Relaxed structures: SnGe2SiO8

In SnGe2SiO8, a fraction x of the Sn atoms was replaced by Ti. Every composition used one cell of 24 atoms with 2 of these sites, and the atoms and the lattice relaxed.

TiSnGe4Si2O16 (Pmm2), relaxed in PBEsol (GPAW):
{"group": "Pmm2", "cell": {"a": 6.247, "b": 6.319, "c": 5.797}, "sites": [["Ge", "1a", 0, 0, 0.0047], ["Ge", "1b", 0, 0.5, 0.7447], ["Ge", "1c", 0.5, 0, 0.749], ["Ge", "1d", 0.5, 0.5, 0.4939], ["O", "2e", 0.1955, 0, 0.7562], ["O", "2e", 0.2058, 0, 0.2466], ["O", "2f", 0.2897, 0.5, 0.2636], ["O", "2f", 0.3, 0.5, 0.7328], ["O", "2g", 0, 0.3109, 0.487], ["O", "2g", 0, 0.3129, 0.0107], ["O", "2h", 0.5, 0.1817, 0.0114], ["O", "2h", 0.5, 0.1877, 0.4873], ["Si", "1b", 0, 0.5, 0.2554], ["Si", "1c", 0.5, 0, 0.2481], ["Sn", "1d", 0.5, 0.5, 0.0023], ["Ti", "1a", 0, 0, 0.4942]]}

TiGe2SiO8 (Pmmn), relaxed in PBEsol (GPAW):
{"group": "Pmmn", "origin": 2, "cell": {"a": 6.238, "b": 6.273, "c": 5.728}, "sites": [["Ge", "2a", 0.25, 0.25, 0.2446], ["Ge", "2b", 0.25, 0.75, 0.5031], ["O", "4e", 0.25, 0.5611, 0.2388], ["O", "4e", 0.25, 0.5617, 0.7636], ["O", "4f", 0.043, 0.25, 0.0026], ["O", "4f", 0.0538, 0.25, 0.493], ["Si", "2b", 0.25, 0.75, 0.9974], ["Ti", "2a", 0.25, 0.25, 0.7549]]}
